Computed properties of Ca3RhIn3Ge2 (P-62m)

The starting structure is a calculated one from the Alexandria database (agm002259903).

We optimised the atoms and lattice with plane-wave r2SCAN in our DFT code, keeping the symmetry. We then ran the hybrid HSE06 (our DFT code) on the result. For comparison we relaxed it with PBEsol (our DFT code) and the machine-learned potential MACE-MPA-0.

Computing times, on virtual CPUs of a shared AMD EPYC server
Method | k-points | One run
r2SCAN (our DFT code) | 5×5×8 | 62 s on 1 CPU
r2SCAN (VASP) | 5×5×8 | not given
PBEsol (our DFT code) | 5×5×8 | 37 s on 1 CPU
r2SCAN+D3(BJ) (our DFT code) | 5×5×8 | 34 s on 1 CPU
HSE06 (our DFT code) | 5×5×8 | 82 s on 6 CPUs
MACE-MPA-0 | n/a | under 1 s on 1 CPU
PBEsol+DMFT (w2dynamics) | 8×6×6 | not given
One run is the wall time to compute the 9-atom cell from scratch, at fixed geometry with those k-points, plus any analysis of its bands, orbitals and charges, which differs between methods. DMFT's k-points and times are for primitive cells, which can have fewer atoms, and one run covers its bands and all the iterations of its loop.

HSE06 tends to make a metal's bands too wide and its moments too large, so a GGA is often nearer to measurement. The density of states is a broadened average over interpolated bands, and can be 20% or more from the value at the Fermi level itself.

Hexagonal, P-62m (No. 189), with a = 7.362 Å, c = 4.367 Å
Ca 3f (0, 0.5863, 0)
Ge 2d (1/3, 2/3, 1/2)
Rh 1a (0, 0, 0)
In 3g (0, 0.2430, 1/2)

Property | r2SCAN | HSE06 | PBEsol | MACE-MPA-0
Formation energy (eV/atom) | −0.660 | n/a | −0.596 | −0.584
Volume per atom (Å³) | 22.78 | n/a | 22.21 | 23.23
Bulk modulus (GPa) | n/a | n/a | 65 | 58
Density of states at E_F (states/eV per atom) | 0.59 | 0.50 | 0.61 | n/a
Highest phonon at Γ (cm⁻¹) | n/a | n/a | 203 | 170

It has no band gap in r2SCAN. It has none in HSE06 either. Dynamical mean-field theory (PBEsol+DMFT in w2dynamics; U = 4.5 eV and J = 0.67 eV on Rh d) describes the paramagnet at 600 K. Such results depend on U and J. The paramagnet is a Fermi liquid. It has a mass enhancement of 1.0 and no large unscreened d moment.

At 0 K, PBEsol finds no imaginary vibration at the zone centre.